Crystal record: KBiZr2Se6 (P4/mmm)

This crystal was derived from KLaHf2O6 (P4/mmm; itself made from BaTiO3 by substitution) by replacing La by Bi, then replacing O by Se, then replacing Hf by Zr.

VASP relaxed the cell in PBE, with PBE PAW potentials (K_sv, Se, Zr_sv, Bi_d), a 450 eV cutoff, Gaussian smearing of 0.1 eV. That geometry also served for r2SCAN (VASP). A copy was also relaxed with the machine-learned potential MACE-MPA-0.

Computing times, on virtual CPUs of a shared server
Method | k-points | One run
PBE (VASP) | 6×6×3 | 1.8 min on 1 CPU
r2SCAN (VASP) | 6×6×3 | 3.9 min on 1 CPU
MACE-MPA-0 | n/a | under 1 s on 1 CPU
One run is the wall time to compute the 10-atom cell from scratch, at fixed geometry with those k-points, plus any analysis of its bands, orbitals and charges, which differs between methods.

A machine-learned potential finds that this structure, once disturbed, distorts and gains at least 206 meV per atom. The density of states is a broadened average over interpolated bands, and can be 20% or more from the value at the Fermi level itself. The orbitals' densities at the program's own Fermi level add up to more than the PBE density of states. Two such values in three are over 10% too low, and some by half.

The crystal is tetragonal, P4/mmm (No. 123), with a = 5.319 Å, c = 10.259 Å. Its sites are Se 1a (0, 0, 0), 4i (0, 1/2, 0.1990), 1b (0, 0, 1/2); K 1d (1/2, 1/2, 1/2); Bi 1c (1/2, 1/2, 0); Zr 2g (0, 0, 0.2446).

Property | Method and value
Formation energy (eV/atom) | PBE gives −0.825, MACE-MPA-0 gives −0.852
Volume per atom (Å³) | PBE gives 29.03, MACE-MPA-0 gives 28.67
Density of states at E_F (states/eV per atom) | PBE gives 0.14, r2SCAN gives 0.06

It has no band gap in PBE, and the states at the Fermi level are mainly Se p, Zr d and Bi p.

At 0 K, MACE-MPA-0 finds it unstable, with imaginary vibration at the zone centre (down to 76i cm⁻¹).